Computed properties of Cd2Sn2Hg4Te7S (I4/mmm)

This crystal was built from PbHgTe2 (P4/mmm; itself made from PbTe by substitution) by replacing Pb by Sn, then making a 1 + 1 superlattice of Sn and Cd (001) planes, then replacing 12.5% of the Te by S in an ordered pattern.

Structure relaxed by PBEsol in the program VASP. Relaxed separately: the machine-learned potential SevenNet-l3i5.

Computing times, on virtual CPUs of a shared server
Method | k-points | One run
PBEsol (VASP) | 5×5×5 | 2.7 min on 4 CPUs
SevenNet-l3i5 | n/a | under 1 s on 1 CPU
One run is the wall time to compute the 16-atom cell from scratch, at fixed geometry with those k-points, plus any analysis of its bands, orbitals and charges, which differs between methods.

A machine-learned potential finds that this structure, once disturbed, distorts and gains at least 45 meV per atom. The density of states is a broadened average over interpolated bands, and can be 20% or more from the value at the Fermi level itself. The formation energy's elemental references include the S8 molecule.

{"space_group": "I4/mmm (No. 139)", "abc_angstrom": [6.012, 6.012, 24.072], "angles": [90, 90, 90], "sites": [["S", "2a", 0, 0, 0], ["Te", "2b", 0, 0, 0.5], ["Te", "4e", 0, 0, 0.2459], ["Te", "8g", 0, 0.5, 0.1221], ["Hg", "4e", 0, 0, 0.1125], ["Hg", "4e", 0, 0, 0.3741], ["Cd", "4c", 0, 0.5, 0], ["Sn", "4d", 0, 0.5, 0.25]]}

At 0 K, SevenNet-l3i5 finds it unstable, with imaginary vibration at the zone centre (down to 103i cm⁻¹).

Property | PBEsol | SevenNet-l3i5
Formation energy (eV/atom) | −0.160 | −0.157
Volume per atom (Å³) | 27.19 | 29.12
Bulk modulus (GPa) | n/a | 46
Density of states within 0.4 eV of E_F (states/eV per atom) | 0.35 | n/a

It has no band gap in PBEsol.